Relaxed structures: YOBr

In YOBr, a fraction x of the Br atoms was replaced by I. Every composition used one cell of 12 atoms with 4 of these sites, and the atoms and the lattice relaxed.

YOBr (R-3m), relaxed in r2SCAN+D3(BJ):
{"group": "R-3m", "cell": {"a": 3.819, "c": 29.711}, "sites": [["Br", "6c", 0, 0, 0.3877], ["O", "6c", 0, 0, 0.1381], ["Y", "6c", 0, 0, 0.2144]]}

YOBr (R-3m), relaxed in HSE06+D3(BJ):
{"group": "R-3m", "cell": {"a": 3.785, "c": 29.164}, "sites": [["Br", "6c", 0, 0, 0.3861], ["O", "6c", 0, 0, 0.1376], ["Y", "6c", 0, 0, 0.215]]}

Y4O4IBr3 (Cm), relaxed in rVV10:
{"group": "Cm", "cell": {"a": 20.491, "b": 3.876, "c": 6.699, "beta": 96.13}, "sites": [["Br", "2a", 0.0858, 0.5, 0.1963], ["Br", "2a", 0.4162, 0, 0.805], ["Br", "2a", 0.4168, 0.5, 0.3036], ["I", "2a", 0.0721, 0, 0.6923], ["O", "2a", 0.2086, 0.5, 0.5702], ["O", "2a", 0.2089, 0, 0.0691], ["O", "2a", 0.2935, 0, 0.4309], ["O", "2a", 0.2937, 0.5, 0.9312], ["Y", "2a", 0.1808, 0, 0.3929], ["Y", "2a", 0.1811, 0.5, 0.8952], ["Y", "2a", 0.3211, 0.5, 0.6066], ["Y", "2a", 0.3214, 0, 0.1066]]}

Y4O4IBr3 (Cm), relaxed in HSE06+D3(BJ):
{"group": "Cm", "cell": {"a": 20.071, "b": 3.806, "c": 6.577, "beta": 96.1}, "sites": [["Br", "2a", 0.0826, 0, 0.6969], ["Br", "2a", 0.0834, 0.5, 0.1951], ["Br", "2a", 0.4149, 0, 0.8036], ["I", "2a", 0.4282, 0.5, 0.3073], ["O", "2a", 0.2063, 0, 0.0689], ["O", "2a", 0.2065, 0.5, 0.5692], ["O", "2a", 0.2912, 0.5, 0.9306], ["O", "2a", 0.2914, 0, 0.4298], ["Y", "2a", 0.1783, 0.5, 0.8934], ["Y", "2a", 0.1787, 0, 0.3936], ["Y", "2a", 0.3191, 0, 0.1047], ["Y", "2a", 0.3195, 0.5, 0.607]]}

Y2O2IBr (C2/m), relaxed in rVV10:
{"group": "C2/m", "cell": {"a": 20.795, "b": 3.903, "c": 6.716, "beta": 91.77}, "sites": [["Br", "4i", 0.0894, 0.5, 0.235], ["I", "4i", 0.074, 0, 0.7336], ["O", "4i", 0.2083, 0, 0.0775], ["O", "4i", 0.2085, 0.5, 0.5801], ["Y", "4i", 0.1814, 0.5, 0.9111], ["Y", "4i", 0.1816, 0, 0.4089]]}

Y2O2IBr (C2/m), relaxed in r2SCAN+rVV10:
{"group": "C2/m", "cell": {"a": 20.768, "b": 3.867, "c": 6.657, "beta": 91.8}, "sites": [["Br", "4i", 0.0914, 0.5, 0.2349], ["I", "4i", 0.0759, 0, 0.7333], ["O", "4i", 0.2089, 0, 0.0775], ["O", "4i", 0.2091, 0.5, 0.5801], ["Y", "4i", 0.1821, 0.5, 0.9111], ["Y", "4i", 0.1824, 0, 0.4088]]}

Y2O2IBr (C2/m), relaxed in HSE06+D3(BJ):
{"group": "C2/m", "cell": {"a": 20.361, "b": 3.83, "c": 6.587, "beta": 91.49}, "sites": [["Br", "4i", 0.0888, 0.5, 0.2374], ["I", "4i", 0.0735, 0, 0.7363], ["O", "4i", 0.2083, 0, 0.0782], ["O", "4i", 0.2084, 0.5, 0.5806], ["Y", "4i", 0.1811, 0.5, 0.9121], ["Y", "4i", 0.1813, 0, 0.41]]}

Y4O4I3Br (Cm), relaxed in rVV10:
{"group": "Cm", "cell": {"a": 21.261, "b": 3.918, "c": 6.773, "beta": 95.96}, "sites": [["Br", "2a", 0.0908, 0, 0.6979], ["I", "2a", 0.0776, 0.5, 0.1942], ["I", "2a", 0.4198, 0.5, 0.306], ["I", "2a", 0.4206, 0, 0.8049], ["O", "2a", 0.2078, 0, 0.0701], ["O", "2a", 0.2081, 0.5, 0.5689], ["O", "2a", 0.2896, 0.5, 0.9295], ["O", "2a", 0.2899, 0, 0.4301], ["Y", "2a", 0.1817, 0.5, 0.8931], ["Y", "2a", 0.1821, 0, 0.3957], ["Y", "2a", 0.3158, 0, 0.1049], ["Y", "2a", 0.3161, 0.5, 0.6049]]}

Y4O4I3Br (Cm), relaxed in HSE06+D3(BJ):
{"group": "Cm", "cell": {"a": 20.768, "b": 3.841, "c": 6.639, "beta": 95.95}, "sites": [["Br", "2a", 0.0895, 0, 0.6978], ["I", "2a", 0.0768, 0.5, 0.1944], ["I", "2a", 0.4208, 0.5, 0.3061], ["I", "2a", 0.4216, 0, 0.8047], ["O", "2a", 0.2077, 0, 0.0699], ["O", "2a", 0.2079, 0.5, 0.5691], ["O", "2a", 0.2898, 0.5, 0.9295], ["O", "2a", 0.2901, 0, 0.4301], ["Y", "2a", 0.1813, 0.5, 0.8931], ["Y", "2a", 0.1816, 0, 0.3957], ["Y", "2a", 0.3163, 0, 0.1048], ["Y", "2a", 0.3166, 0.5, 0.605]]}

YOI (started in R-3m), relaxed in HSE06+D3(BJ):
{"group": "C2/m", "cell": {"a": 6.678, "b": 3.856, "c": 10.666, "beta": 102.06}, "sites": [["I", "4i", 0.1135, 0.5, 0.8401], ["O", "4i", 0.1395, 0, 0.4186], ["Y", "4i", 0.2111, 0, 0.6331]]}
